Relaxed structures: ZnS

One point defect at a time was put into ZnS: S vacancy; S-on-Zn antisite. The perfect cell has 32 atoms. Its lattice was held, and the atoms relaxed.

A neutral S-on-Zn antisite in ZnS (F-43m), 32-atom cell, relaxed in PBEsol (GPAW):
{"group": "R3m", "cell": {"a": 15.146, "c": 9.275}, "sites": [["S", "3a", 0, 0, 0.0796], ["S", "3a", 0, 0, 0.7438], ["S", "9b", 0.0019, 0.501, 0.7484], ["S", "9b", 0.0839, 0.1677, 0.4106], ["S", "9b", 0.1775, 0.0887, 0.0866], ["S", "18c", 0.001, 0.2497, 0.7428], ["Zn", "9b", 0.0803, 0.1606, 0.6601], ["Zn", "9b", 0.1668, 0.3336, 0.3313], ["Zn", "9b", 0.168, 0.084, 0.3366], ["Zn", "18c", 0.002, 0.2534, 0.9906]]}
